Relaxed structures: Ca6PdAu5

In Ca6PdAu5, one Ca atom in 18 (next to 6 Au and 2 Pd) was replaced by Sr, Zr or Ba. All runs used one cell of 36 atoms, in which the atoms and the lattice relaxed.

Ca6PdAu5 (C2/m), relaxed in r2SCAN:
{"group": "C2/m", "cell": {"a": 5.075, "b": 15.22, "c": 7.187, "beta": 90.02}, "sites": [["Au", "2d", 0, 0.5, 0.5], ["Au", "4g", 0, 0.1636, 0], ["Au", "4h", 0, 0.1678, 0.5], ["Ca", "4i", 0, 0, 0.2487], ["Ca", "8j", 0, 0.3344, 0.2485], ["Pd", "2b", 0, 0.5, 0]]}

Ca6PdAu5 (C2/m), relaxed in PBEsol:
{"group": "C2/m", "cell": {"a": 5.023, "b": 15.061, "c": 7.116, "beta": 90.03}, "sites": [["Au", "2d", 0, 0.5, 0.5], ["Au", "4g", 0, 0.1641, 0], ["Au", "4h", 0, 0.1678, 0.5], ["Ca", "4i", 0, 0, 0.7516], ["Ca", "8j", 0, 0.3345, 0.2484], ["Pd", "2b", 0, 0.5, 0]]}

Sr substituting for Ca (next to 6 Au and 2 Pd) in Ca6PdAu5 (C2/m), 1 in 18, relaxed in r2SCAN:
36
Lattice="-5.0863 0 7.21 2.5462 -7.6386 7.2122 2.5462 7.6386 7.2122" pbc="T T T"
Sr -0.002 0 1.781
Ca 0.017 0 5.417
Pd -2.456 0 7.14
Au 0.009 -2.499 7.204
Au 0.009 2.499 7.204
Ca -0.011 -5.094 9.014
Ca -2.529 -2.547 8.998
Ca 2.547 -2.513 9.005
Ca 0.012 0 8.993
Ca -2.529 2.547 8.998
Ca 2.547 2.513 9.005
Ca -0.011 5.094 9.014
Au -2.551 -5.074 10.831
Au 0.007 -2.554 10.812
Au -2.472 0 10.838
Au 2.542 0 10.829
Au 0.007 2.554 10.812
Au -2.551 5.074 10.831
Au 2.552 -5.004 10.854
Au 2.552 5.004 10.854
Ca 0.006 -5.094 12.632
Ca -2.534 -2.516 12.62
Ca 2.537 -2.52 12.641
Ca 0.006 0 12.631
Ca -2.534 2.516 12.62
Ca 2.537 2.52 12.641
Ca 0.006 5.094 12.632
Au -2.545 -5.046 14.375
Au 0.001 -2.485 14.43
Pd -2.529 0 14.415
Pd 2.451 0 14.39
Au 0.001 2.485 14.43
Au -2.545 5.046 14.375
Ca -0.001 0 16.231
Au 2.487 0 18.102
Ca -0.013 0 19.845

Sr substituting for Ca (next to 6 Au and 2 Pd) in Ca6PdAu5 (C2/m), 1 in 18, relaxed in PBEsol:
36
Lattice="-5.0339 0 7.1358 2.5202 -7.5565 7.1381 2.5202 7.5565 7.1381" pbc="T T T"
Sr -0.002 0 1.763
Ca 0.018 0 5.358
Au 0.011 -2.48 7.128
Pd -2.431 0 7.068
Au 0.011 2.48 7.128
Ca -0.01 -5.044 8.921
Ca -2.504 -2.516 8.902
Ca 2.521 -2.483 8.912
Ca 0.015 0 8.895
Ca -2.504 2.516 8.902
Ca 2.521 2.483 8.912
Ca -0.01 5.044 8.921
Au -2.525 -5.018 10.721
Au 2.527 -4.948 10.741
Au 0.008 -2.526 10.699
Au -2.443 0 10.721
Au 2.515 0 10.72
Au 0.008 2.526 10.699
Au 2.527 4.948 10.741
Au -2.525 5.018 10.721
Ca 0.007 -5.04 12.504
Ca -2.507 -2.486 12.49
Ca 2.511 -2.49 12.514
Ca 0.006 0 12.504
Ca -2.507 2.486 12.49
Ca 2.511 2.49 12.514
Ca 0.007 5.04 12.504
Au -2.519 -4.986 14.229
Pd 2.427 0 14.247
Au -2.519 4.986 14.229
Au 0.001 -2.465 14.283
Pd -2.501 0 14.265
Au 0.001 2.465 14.283
Ca -0.003 0 16.065
Au 2.461 0 17.916
Ca -0.013 0 19.649

Zr substituting for Ca (next to 6 Au and 2 Pd) in Ca6PdAu5 (C2/m), 1 in 18, relaxed in r2SCAN:
36
Lattice="-5.0618 0 7.1751 2.5307 -7.6022 7.1749 2.5307 7.6022 7.1749" pbc="T T T"
Zr 0.005 0 1.792
Au -2.355 0 3.448
Au -0.006 -2.361 3.485
Au -0.006 2.361 3.485
Ca -0.011 0 5.437
Au 0.019 -2.497 7.166
Pd 2.538 0 7.22
Au 0.019 2.497 7.166
Au 2.537 -5.288 7.267
Au 2.537 5.288 7.267
Pd -2.824 0 7.374
Ca -0.016 -5.064 8.952
Ca 2.531 -2.554 8.957
Ca -2.514 -2.535 8.957
Ca -0.032 0 8.974
Ca -2.514 2.535 8.957
Ca 2.531 2.554 8.957
Ca -0.016 5.064 8.952
Au -2.701 0 10.653
Au 2.518 0 10.707
Au -2.54 -5.045 10.764
Au 0.018 -2.55 10.798
Au 0.018 2.55 10.798
Au -2.54 5.045 10.764
Ca -0.019 0 12.55
Ca -0.005 -5.111 12.563
Ca -2.55 -2.515 12.556
Ca 2.551 -2.519 12.57
Ca -2.55 2.515 12.556
Ca 2.551 2.519 12.57
Ca -0.005 5.111 12.563
Au -0.031 -2.494 14.309
Au -0.031 2.494 14.309
Pd 2.837 0 14.538
Ca 0.031 0 16.11
Ca 0.021 0 19.669

Zr substituting for Ca (next to 6 Au and 2 Pd) in Ca6PdAu5 (C2/m), 1 in 18, relaxed in PBEsol:
36
Lattice="-5.0129 0 7.1024 2.5068 -7.5261 7.1026 2.5068 7.5261 7.1026" pbc="T T T"
Zr 0.007 0 1.771
Au -2.328 0 3.41
Au -0.007 -2.333 3.451
Au -0.007 2.333 3.451
Ca -0.015 0 5.395
Au 0.018 -2.48 7.097
Au 0.018 2.48 7.097
Au 2.514 -5.232 7.193
Pd 2.512 0 7.152
Au 2.514 5.232 7.193
Pd -2.791 0 7.295
Ca -0.018 -5.012 8.86
Ca -2.488 -2.51 8.868
Ca 2.507 -2.529 8.866
Ca -0.033 0 8.886
Ca -2.488 2.51 8.868
Ca 2.507 2.529 8.866
Ca -0.018 5.012 8.86
Au -2.682 0 10.553
Au 2.495 0 10.592
Au -2.515 -4.995 10.653
Au 0.017 -2.525 10.692
Au 0.017 2.525 10.692
Au -2.515 4.995 10.653
Ca -0.004 -5.062 12.437
Ca -2.526 -2.489 12.432
Ca 2.527 -2.491 12.442
Ca -0.016 0 12.428
Ca -2.526 2.489 12.432
Ca 2.527 2.491 12.442
Ca -0.004 5.062 12.437
Au -0.03 -2.48 14.162
Au -0.03 2.48 14.162
Pd 2.81 0 14.382
Ca 0.033 0 15.942
Ca 0.024 0 19.465

Ba substituting for Ca (next to 6 Au and 2 Pd) in Ca6PdAu5 (C2/m), 1 in 18, relaxed in r2SCAN:
36
Lattice="-5.0926 0 7.2316 2.5521 -7.6677 7.2357 2.5521 7.6677 7.2357" pbc="T T T"
Ba -0.002 0 1.766
Ca 0.025 0 5.44
Pd -2.416 0 7.113
Au 0.016 -2.51 7.223
Au 0.016 2.51 7.223
Ca -2.52 -2.573 9.023
Ca 2.554 -2.505 9.034
Ca 0.02 0 9.013
Ca 2.554 2.505 9.034
Ca -2.52 2.573 9.023
Ca -0.02 -5.097 9.051
Ca -0.02 5.097 9.051
Au 0.014 -2.555 10.845
Au 0.014 2.555 10.845
Au -2.561 -5.089 10.872
Au 2.561 -4.964 10.915
Au -2.419 0 10.896
Au 2.545 0 10.866
Au 2.561 4.964 10.915
Au -2.561 5.089 10.872
Ca 0.01 -5.099 12.674
Ca -2.529 -2.513 12.653
Ca 2.537 -2.521 12.688
Ca 0.017 0 12.676
Ca -2.529 2.513 12.653
Ca 2.537 2.521 12.688
Ca 0.01 5.099 12.674
Au -2.549 -4.989 14.385
Pd 2.41 0 14.422
Au -2.549 4.989 14.385
Au 0.004 -2.485 14.48
Pd -2.522 0 14.454
Au 0.004 2.485 14.48
Ca 0.001 0 16.291
Au 2.454 0 18.218
Ca -0.025 0 19.896

Ba substituting for Ca (next to 6 Au and 2 Pd) in Ca6PdAu5 (C2/m), 1 in 18, relaxed in PBEsol:
36
Lattice="-5.0388 0 7.1545 2.5243 -7.5818 7.158 2.5243 7.5818 7.158" pbc="T T T"
Ba -0.003 0 1.749
Ca 0.025 0 5.372
Pd -2.399 0 7.046
Au 0.018 -2.49 7.141
Au 0.018 2.49 7.141
Ca -2.496 -2.538 8.923
Ca 2.526 -2.476 8.936
Ca 0.023 0 8.907
Ca -2.496 2.538 8.923
Ca 2.526 2.476 8.936
Ca -0.018 -5.047 8.953
Ca -0.018 5.047 8.953
Au 0.013 -2.524 10.727
Au 0.013 2.524 10.727
Au -2.536 -5.031 10.759
Au 2.534 -4.912 10.794
Au -2.393 0 10.765
Au 2.515 0 10.754
Au 2.534 4.912 10.794
Au -2.536 5.031 10.759
Ca 0.009 -5.043 12.539
Ca -2.503 -2.482 12.518
Ca 0.014 0 12.542
Ca -2.503 2.482 12.518
Ca 0.009 5.043 12.539
Ca 2.508 -2.491 12.555
Ca 2.508 2.491 12.555
Au -2.523 -4.934 14.237
Au -2.523 4.934 14.237
Au 0.001 -2.464 14.326
Pd -2.494 0 14.298
Pd 2.392 0 14.28
Au 0.001 2.464 14.326
Ca -0.003 0 16.119
Au 2.428 0 18.016
Ca -0.024 0 19.696
